Relaxed structures: BaSrZr2O6

Biaxial strain was applied to BaSrZr2O6 in the (001) plane. Positive strain is tensile. The atoms and the rest of the lattice relaxed, so that the only stress is the imposed one.

BaSrZr2O6 (P4/mmm), +1.2% biaxial strain in the (001) plane, relaxed in r2SCAN (VASP):
{"group": "P4/mmm", "cell": {"a": 4.228, "c": 8.308}, "sites": [["Ba", "1a", 0, 0, 0], ["O", "1c", 0.5, 0.5, 0], ["O", "1d", 0.5, 0.5, 0.5], ["O", "4i", 0, 0.5, 0.2562], ["Sr", "1b", 0, 0, 0.5], ["Zr", "2h", 0.5, 0.5, 0.2531]]}

BaSrZr2O6 (P4/mmm), +1.2% biaxial strain in the (001) plane, relaxed in PBEsol (VASP):
{"group": "P4/mmm", "cell": {"a": 4.208, "c": 8.269}, "sites": [["Ba", "1a", 0, 0, 0], ["O", "1c", 0.5, 0.5, 0], ["O", "1d", 0.5, 0.5, 0.5], ["O", "4i", 0, 0.5, 0.2555], ["Sr", "1b", 0, 0, 0.5], ["Zr", "2h", 0.5, 0.5, 0.2527]]}

BaSrZr2O6 (P4/mmm), +2.4% biaxial strain in the (001) plane, relaxed in r2SCAN (VASP):
{"group": "P4/mmm", "cell": {"a": 4.279, "c": 8.265}, "sites": [["Ba", "1a", 0, 0, 0], ["O", "1c", 0.5, 0.5, 0], ["O", "1d", 0.5, 0.5, 0.5], ["O", "4i", 0, 0.5, 0.256], ["Sr", "1b", 0, 0, 0.5], ["Zr", "2h", 0.5, 0.5, 0.2529]]}

BaSrZr2O6 (P4/mmm), +2.4% biaxial strain in the (001) plane, relaxed in PBEsol (VASP):
{"group": "P4/mmm", "cell": {"a": 4.258, "c": 8.228}, "sites": [["Ba", "1a", 0, 0, 0], ["O", "1c", 0.5, 0.5, 0], ["O", "1d", 0.5, 0.5, 0.5], ["O", "4i", 0, 0.5, 0.2553], ["Sr", "1b", 0, 0, 0.5], ["Zr", "2h", 0.5, 0.5, 0.2525]]}

BaSrZr2O6 (P4/mmm), +3.6% biaxial strain in the (001) plane, relaxed in r2SCAN (VASP):
{"group": "P4/mmm", "cell": {"a": 4.329, "c": 8.224}, "sites": [["Ba", "1a", 0, 0, 0], ["O", "1c", 0.5, 0.5, 0], ["O", "1d", 0.5, 0.5, 0.5], ["O", "4i", 0, 0.5, 0.2558], ["Sr", "1b", 0, 0, 0.5], ["Zr", "2h", 0.5, 0.5, 0.2528]]}

BaSrZr2O6 (P4/mmm), +3.6% biaxial strain in the (001) plane, relaxed in PBEsol (VASP):
{"group": "P4/mmm", "cell": {"a": 4.308, "c": 8.189}, "sites": [["Ba", "1a", 0, 0, 0], ["O", "1c", 0.5, 0.5, 0], ["O", "1d", 0.5, 0.5, 0.5], ["O", "4i", 0, 0.5, 0.2551], ["Sr", "1b", 0, 0, 0.5], ["Zr", "2h", 0.5, 0.5, 0.2524]]}

BaSrZr2O6 (P4/mmm), +3.6% biaxial strain in the (001) plane, other dimensions held, relaxed in r2SCAN (VASP):
{"group": "P4/mmm", "cell": {"a": 4.329, "c": 8.356}, "sites": [["Ba", "1a", 0, 0, 0], ["O", "1c", 0.5, 0.5, 0], ["O", "1d", 0.5, 0.5, 0.5], ["O", "4i", 0, 0.5, 0.2559], ["Sr", "1b", 0, 0, 0.5], ["Zr", "2h", 0.5, 0.5, 0.2531]]}

BaSrZr2O6 (P4/mmm), +3.6% biaxial strain in the (001) plane, other dimensions held, relaxed in PBEsol (VASP):
{"group": "P4/mmm", "cell": {"a": 4.308, "c": 8.314}, "sites": [["Ba", "1a", 0, 0, 0], ["O", "1c", 0.5, 0.5, 0], ["O", "1d", 0.5, 0.5, 0.5], ["O", "4i", 0, 0.5, 0.2551], ["Sr", "1b", 0, 0, 0.5], ["Zr", "2h", 0.5, 0.5, 0.2526]]}
